Relaxed structures: Zr2PbO2

One point defect at a time was put into Zr2PbO2: Pb vacancy; Zr-on-Pb antisite; B interstitial. The perfect cell has 25 atoms. Its lattice was held, and the atoms relaxed.

A neutral Pb vacancy in Zr2PbO2 (I4/mmm), 25-atom cell, relaxed in r2SCAN:
{"group": "I4/m", "cell": {"a": 8.254, "c": 11.97}, "sites": [["O", "4d", 0, 0.5, 0.25], ["O", "16i", 0.0977, 0.2, 0.2379], ["Pb", "8h", 0.1063, 0.7045, 0.5], ["Zr", "4e", 0, 0, 0.3367], ["Zr", "16i", 0.1061, 0.6922, 0.1515]]}

A neutral Pb vacancy in Zr2PbO2 (I4/mmm), 25-atom cell, relaxed in PBEsol:
{"group": "I4/m", "cell": {"a": 8.193, "c": 11.88}, "sites": [["O", "4d", 0, 0.5, 0.25], ["O", "16i", 0.0977, 0.2004, 0.2378], ["Pb", "8h", 0.1052, 0.704, 0.5], ["Zr", "4e", 0, 0, 0.3381], ["Zr", "16i", 0.1064, 0.6924, 0.1517]]}

A neutral Pb vacancy in Zr2PbO2 (I4/mmm), 25-atom cell, relaxed in r2SCAN+rVV10:
{"group": "I4/m", "cell": {"a": 8.228, "c": 11.922}, "sites": [["O", "4d", 0, 0.5, 0.25], ["O", "16i", 0.0978, 0.2, 0.2383], ["Pb", "8h", 0.1062, 0.7041, 0.5], ["Zr", "4e", 0, 0, 0.3379], ["Zr", "16i", 0.1057, 0.6926, 0.1511]]}

A neutral Zr-on-Pb antisite in Zr2PbO2 (I4/mmm), 25-atom cell, relaxed in r2SCAN:
{"group": "I4/m", "cell": {"a": 8.254, "c": 11.97}, "sites": [["O", "4d", 0, 0.5, 0.25], ["O", "16i", 0.0997, 0.1981, 0.2574], ["Pb", "8h", 0.1242, 0.6904, 0.5], ["Zr", "2a", 0, 0, 0], ["Zr", "4e", 0, 0, 0.3531], ["Zr", "16i", 0.095, 0.7053, 0.1582]]}

A neutral Zr-on-Pb antisite in Zr2PbO2 (I4/mmm), 25-atom cell, relaxed in PBEsol:
{"group": "I4/m", "cell": {"a": 8.193, "c": 11.88}, "sites": [["O", "4d", 0, 0.5, 0.25], ["O", "16i", 0.1002, 0.1991, 0.2559], ["Pb", "8h", 0.1195, 0.6926, 0.5], ["Zr", "2a", 0, 0, 0], ["Zr", "4e", 0, 0, 0.3499], ["Zr", "16i", 0.0957, 0.7042, 0.1568]]}

A neutral Zr-on-Pb antisite in Zr2PbO2 (I4/mmm), 25-atom cell, relaxed in r2SCAN+rVV10:
{"group": "I4/m", "cell": {"a": 8.228, "c": 11.922}, "sites": [["O", "4d", 0, 0.5, 0.25], ["O", "16i", 0.0997, 0.1983, 0.2566], ["Pb", "8h", 0.1221, 0.6912, 0.5], ["Zr", "2a", 0, 0, 0], ["Zr", "4e", 0, 0, 0.3529], ["Zr", "16i", 0.0956, 0.7046, 0.1574]]}

A neutral B interstitial in Zr2PbO2 (I4/mmm), 25-atom cell, relaxed in r2SCAN:
{"group": "C2/m", "cell": {"a": 11.673, "b": 11.97, "c": 8.254, "beta": 135.0}, "sites": [["B", "2d", 0, 0.5, 0.5], ["O", "4h", 0, 0.246, 0.5], ["O", "8j", 0.0996, 0.2445, 0.3045], ["O", "8j", 0.209, 0.2381, 0.1098], ["Pb", "2a", 0, 0, 0], ["Pb", "4i", 0.1114, 0.5, 0.8778], ["Pb", "4i", 0.2013, 0, 0.5927], ["Zr", "4g", 0, 0.3187, 0], ["Zr", "8j", 0.1018, 0.153, 0.797], ["Zr", "8j", 0.1811, 0.355, 0.5811]]}

A neutral B interstitial in Zr2PbO2 (I4/mmm), 25-atom cell, relaxed in PBEsol:
{"group": "C2/m", "cell": {"a": 11.586, "b": 11.88, "c": 8.193, "beta": 135.0}, "sites": [["B", "2d", 0, 0.5, 0.5], ["O", "4h", 0, 0.2453, 0.5], ["O", "8j", 0.1008, 0.2435, 0.3059], ["O", "8j", 0.2096, 0.2382, 0.1101], ["Pb", "2a", 0, 0, 0], ["Pb", "4i", 0.11, 0.5, 0.8743], ["Pb", "4i", 0.203, 0, 0.5966], ["Zr", "4g", 0, 0.3184, 0], ["Zr", "8j", 0.1016, 0.1526, 0.7972], ["Zr", "8j", 0.1807, 0.355, 0.5808]]}

A neutral B interstitial in Zr2PbO2 (I4/mmm), 25-atom cell, relaxed in r2SCAN+rVV10:
{"group": "C2/m", "cell": {"a": 11.636, "b": 11.922, "c": 8.228, "beta": 135.0}, "sites": [["B", "2a", 0, 0, 0], ["O", "4g", 0, 0.2542, 0], ["O", "8j", 0.1, 0.2556, 0.8048], ["O", "8j", 0.2089, 0.2617, 0.6097], ["Pb", "2d", 0, 0.5, 0.5], ["Pb", "4i", 0.1112, 0, 0.3764], ["Pb", "4i", 0.2016, 0.5, 0.0935], ["Zr", "4h", 0, 0.1801, 0.5], ["Zr", "8j", 0.1016, 0.3476, 0.2971], ["Zr", "8j", 0.1817, 0.1451, 0.0818]]}
